Hexagonal Fe3AuC2 from first principles

The starting structure is that of MgNi3B2 (P6422), with Ni replaced by Fe, Mg replaced by Au, and B replaced by C.

VASP relaxed the atoms and the lattice in PBE, with PBE PAW potentials (C, Fe_pv, Au), a 520 eV cutoff, Gaussian smearing of 0.1 eV and 6×6×4 k-points along the computed cell's own vectors. The spins are collinear and spin–orbit coupling is left out, so no moment has an orbital part. An atom's moment is the part within a sphere round it, so the atoms' moments needn't add up to the cell's. In a test, such moments on V to Ni lay typically 0.2 to 0.4 μB from measured ordered moments. In a test, a search of spin orders like the one below ended with antiparallel spins for three in four known antiferromagnets, and with parallel ones for seven in eight ferromagnets.

Computing times, on virtual CPUs of a shared Intel Xeon server
Method | k-points | Work | Runs | Total CPU time
PBE (VASP) | 6×6×4 | 1 cell of 18 atoms, relaxed | 8 | 28 h
A total includes any relaxation, mostly from another method's geometry, and further runs for band edges, spin states, other properties or references, whose cells and meshes can differ.

The PBE formation energy is against the pure elements, each relaxed by the same method, and has no fitted corrections. In a test on known compounds, such values lay typically 0.05 eV per atom from measured enthalpies, and over 0.18 in one case of ten.

Property | Method and value
Net spin moment of the 18-atom cell | PBE gives 3.93 μB
Formation energy | PBE gives 0.331 eV/atom
Volume | PBE gives 10.29 Å³ per atom

In PBE the state given has antiparallel spins that don't cancel, and no gap or one of under 0.1 eV. Its spins started with sizes of 3 μB on Fe. The crystal was first relaxed from a start with parallel spins, and two other patterns of signs were then tried at that geometry. The lower lay 31 meV per atom of Fe below the first state, so it was relaxed in its turn and is the one given. The first had parallel spins, with a net moment of 9.49 μB for this cell. An order that wasn't tried may lie lower. The relaxation kept the symmetry of the atoms and their starting spins. Any distortions of under 0.02 Å were then averaged out. The crystal started in the space group P6422 and ended in P6/mmm. That change may belong to this one state at 0 K, and need not be seen in a sample.

As the formation energy is positive, the crystal is unstable against its elements in this method.

The crystal is hexagonal (P6/mmm). Its 18-atom cell in fractional coordinates:
a, b, c = 5.214, 5.214, 7.868 Å; α, β, γ = 90°, 90°, 120°
C 0.6667 0.3333 0
C 0.6667 0.3333 0.3333
C 0.3333 0.6667 0.3333
C 0.6667 0.3333 0.6667
C 0.3333 0.6667 0.6667
C 0.3333 0.6667 0
Fe 0.5 0 0.8333
Fe 0.5 0.5 0.8333
Fe 0.5 0.5 0.5
Fe 0 0.5 0.8333
Fe 0 0.5 0.1667
Fe 0.5 0.5 0.1667
Fe 0.5 0 0.1667
Fe 0 0.5 0.5
Fe 0.5 0 0.5
Au 0 0 0.6667
Au 0 0 0
Au 0 0 0.3333

Spin moments in μB, in the same order of atoms:
PBE: −0.03 −0.03 −0.03 −0.03 −0.03 −0.03 1.45 1.45 1.45 −1.54 −1.54 1.45 1.45 −1.54 1.45 0.03 0.03 0.03